Relaxed structures: W3ReS4Se4

In W3ReS4Se4 at 4 GPa, every W atom was replaced by Nb or Hf. Each began in the structure of W3ReS4Se4, and the atoms and the lattice relaxed at 4 GPa within its symmetry.

Nb3ReS4Se4 (P3m1), at 4 GPa, relaxed in PBE+D3(BJ) (GPAW):
{"group": "P3m1", "cell": {"a": 3.284, "c": 23.385}, "sites": [["Nb", "1a", 0, 0, 0.1256], ["Nb", "1c", "2/3", "1/3", 0.3772], ["Nb", "1c", "2/3", "1/3", 0.8708], ["Re", "1a", 0, 0, 0.6325], ["S", "1a", 0, 0, 0.8039], ["S", "1a", 0, 0, 0.937], ["S", "1c", "2/3", "1/3", 0.1912], ["S", "1c", "2/3", "1/3", 0.6941], ["Se", "1a", 0, 0, 0.3042], ["Se", "1a", 0, 0, 0.4509], ["Se", "1c", "2/3", "1/3", 0.0513], ["Se", "1c", "2/3", "1/3", 0.5613]]}
